Relaxed structures: Ca4N2Se

In Ca4N2Se, every Ca atom was replaced by Mg, Zn, Cd or Pb. Each began in the structure of Ca4N2Se, and the atoms and the lattice relaxed within its symmetry.

Ca4N2Se (Cmcm), relaxed in r2SCAN (VASP):
{"group": "Cmcm", "cell": {"a": 3.734, "b": 12.248, "c": 12.153}, "sites": [["Ca", "4a", 0, 0, 0], ["Ca", "4c", 0, 0.4368, 0.75], ["Ca", "8f", 0, 0.2626, 0.1009], ["N", "8f", 0, 0.3632, 0.5683], ["Se", "4c", 0, 0.1114, 0.75]]}

Mg4N2Se (Cmcm), relaxed in PBEsol (VASP):
{"group": "Cmcm", "cell": {"a": 3.335, "b": 10.921, "c": 10.719}, "sites": [["Mg", "4a", 0, 0, 0], ["Mg", "4c", 0, 0.4296, 0.75], ["Mg", "8f", 0, 0.2566, 0.0963], ["N", "8f", 0, 0.3652, 0.5683], ["Se", "4c", 0, 0.1124, 0.75]]}

Zn4N2Se (Cmcm), unstable to distortion according to a learned potential, relaxed in PBEsol (VASP):
{"group": "Cmcm", "cell": {"a": 3.263, "b": 10.776, "c": 10.227}, "sites": [["N", "8f", 0, 0.3696, 0.5661], ["Se", "4c", 0, 0.1089, 0.75], ["Zn", "4a", 0, 0, 0], ["Zn", "4c", 0, 0.4211, 0.75], ["Zn", "8f", 0, 0.2529, 0.0997]]}

Cd4N2Se (Cmcm), unstable to distortion according to a learned potential, relaxed in PBEsol (VASP):
{"group": "Cmcm", "cell": {"a": 3.535, "b": 11.686, "c": 11.436}, "sites": [["Cd", "4a", 0, 0, 0], ["Cd", "4c", 0, 0.425, 0.75], ["Cd", "8f", 0, 0.258, 0.1042], ["N", "8f", 0, 0.373, 0.5653], ["Se", "4c", 0, 0.1138, 0.75]]}

Pb4N2Se (Cmcm), unstable to distortion according to a learned potential, relaxed in PBEsol (VASP):
{"group": "Cmcm", "cell": {"a": 3.818, "b": 12.484, "c": 12.833}, "sites": [["N", "8f", 0, 0.3556, 0.5498], ["Pb", "4a", 0, 0, 0], ["Pb", "4c", 0, 0.4071, 0.75], ["Pb", "8f", 0, 0.2623, 0.1076], ["Se", "4c", 0, 0.0742, 0.75]]}

Cd4N2Se (Cmcm), held on the lattice of Ca4N2Se, relaxed in r2SCAN (VASP):
{"group": "Cmcm", "cell": {"a": 3.734, "b": 12.245, "c": 12.156}, "sites": [["Cd", "4a", 0, 0, 0], ["Cd", "4c", 0, 0.4285, 0.75], ["Cd", "8f", 0, 0.254, 0.0989], ["N", "8f", 0, 0.37, 0.5695], ["Se", "4c", 0, 0.1144, 0.75]]}

Cd4N2Se (Cmcm), held on the lattice of Ca4N2Se, relaxed in PBEsol (VASP):
{"group": "Cmcm", "cell": {"a": 3.697, "b": 12.109, "c": 12.075}, "sites": [["Cd", "4a", 0, 0, 0], ["Cd", "4c", 0, 0.4279, 0.75], ["Cd", "8f", 0, 0.2543, 0.0995], ["N", "8f", 0, 0.3715, 0.5694], ["Se", "4c", 0, 0.1165, 0.75]]}
